Computed properties of Sr2AgAuNi2Si4 (C222)

Sr2AgAuNi2Si4 was modelled from SrAuCuSi2 (I-4m2) by replacing 50% of the Au by Ag in an ordered pattern, then replacing Cu by Ni.

How was it computed?
r2SCAN: meta-GGA DFT, gave the structure
HSEsol: hybrid DFT, relaxed for itself
PBEsol: plane-wave DFT, relaxed for itself
SevenNet-l3i5: machine-learned potential, relaxed for itself

Computing times, on virtual CPUs of a shared AMD EPYC server
Method | k-points | One run
r2SCAN | 7×7×6 | 2.1 min on 1 CPU
PBEsol | 7×7×6 | 76 s on 1 CPU
r2SCAN+rVV10 | 7×7×6 | 98 s on 1 CPU
HSEsol | 7×7×6 | 76 s on 8 CPUs
SevenNet-l3i5 | n/a | under 1 s on 1 CPU
One run is the wall time to compute the 10-atom cell from scratch, at fixed geometry with those k-points, plus any analysis of its bands, orbitals and charges, which differs between methods.

The properties listed below are for a state with no moment on Ni. HSEsol tends to make a metal's bands too wide and its moments too large, so a GGA is often nearer to measurement. HSEsol is HSE06's screened hybrid on PBEsol in place of PBE. The density of states is a broadened average over interpolated bands, and can be 20% or more from the value at the Fermi level itself.

What does the calculation predict?
Property | r2SCAN | HSEsol | PBEsol | SevenNet-l3i5
Formation energy (eV/atom) | −0.411 | n/a | −0.464 | −0.410
Volume per atom (Å³) | 18.16 | 17.66 | 17.72 | 18.50
Bulk modulus (GPa) | n/a | n/a | 100 | 84
Density of states at E_F (states/eV per atom) | 0.52 | 0.38 | 0.56 | n/a
Shear modulus (GPa) | n/a | n/a | 51 | 30
Debye temperature from elasticity (K) | n/a | n/a | 352 | 276

It has no band gap in r2SCAN. It has none in HSEsol either.

What is known of its stability?
At 0 K, r2SCAN finds no imaginary vibration at the zone centre.

Where are the atoms?
The crystal is orthorhombic (C222). Its primitive cell in fractional coordinates:
a, b, c = 5.837, 5.837, 6.02 Å; α, β, γ = 90°, 90°, 62.28°
Si 0.6223 0.6252 0.9972
Si 0.1252 0.1223 0.5028
Si 0.8748 0.8777 0.5028
Si 0.3777 0.3748 0.9972
Ni 0.5 0 0.25
Ni 0 0.5 0.75
Sr 0 0 0.0012
Sr 0.5 0.5 0.4988
Ag 0 0.5 0.25
Au 0.5 0 0.75